Crystal record: Sr2Cu2ZrSe5 (C2/m)

The starting structure is a calculated one, made by putting other elements into a structure from the Materials Project or the Crystallography Open Database and relaxing it with the learned potential PET-OMat.

Our DFT code relaxed the cell in r2SCAN, with our DFT code's soft PAW datasets, plane waves to 500 eV, Gaussian smearing of 0.1 eV. That geometry also served for the hybrid HSE06 (our DFT code) and the hybrid HISS+SOC (our DFT code). A copy was also relaxed with PBEsol (our DFT code).

Computing times, on virtual CPUs of a shared AMD EPYC server
Method | k-points | One run
r2SCAN (our DFT code) | 9×9×9 | 4.8 min on 2 CPUs
r2SCAN (VASP) | 9×9×9 | not given
PBEsol (our DFT code) | 9×9×9 | 2.2 min on 2 CPUs
HSE06 (our DFT code) | 5×5×5 | 2 min on 6 CPUs
HISS+SOC (our DFT code) | 5×5×5 | 5 min on 16 CPUs
One run is the wall time to compute the 10-atom cell from scratch, at fixed geometry with those k-points, plus any analysis of its bands, orbitals and charges, which differs between methods.

HISS is a doubly range-separated hybrid on PBE, with exact exchange only at middle range.

Monoclinic, C2/m (No. 12), with a = 13.586 Å, b = 4.042 Å, c = 9.513 Å, β = 116.1°
Cu 4i (0.5533, 0, 0.284)
Se 2d (0, 1/2, 1/2), 4i (0.1555, 0, 0.302), 4i (0.3809, 0, 0.055)
Sr 4i (0.1717, 0, 0.701)
Zr 2a (0, 0, 0)

Sr has 8 Se at 3.04 to 3.70 Å.

At 0 K, PBEsol finds no imaginary vibration at the zone centre.

Band gap (eV): r2SCAN gives 0.16, HSE06 gives 0.66, PBEsol gives 0.00, HISS+SOC gives 0.82
Formation energy (eV/atom): r2SCAN gives −1.479, PBEsol gives −1.287
Volume per atom (Å³): r2SCAN gives 23.46, PBEsol gives 22.41
Bulk modulus (GPa): PBEsol gives 54
Shear modulus (GPa): PBEsol gives 28
Debye temperature from elasticity (K): PBEsol gives 258
Highest TO phonon at Γ (cm⁻¹): PBEsol gives 219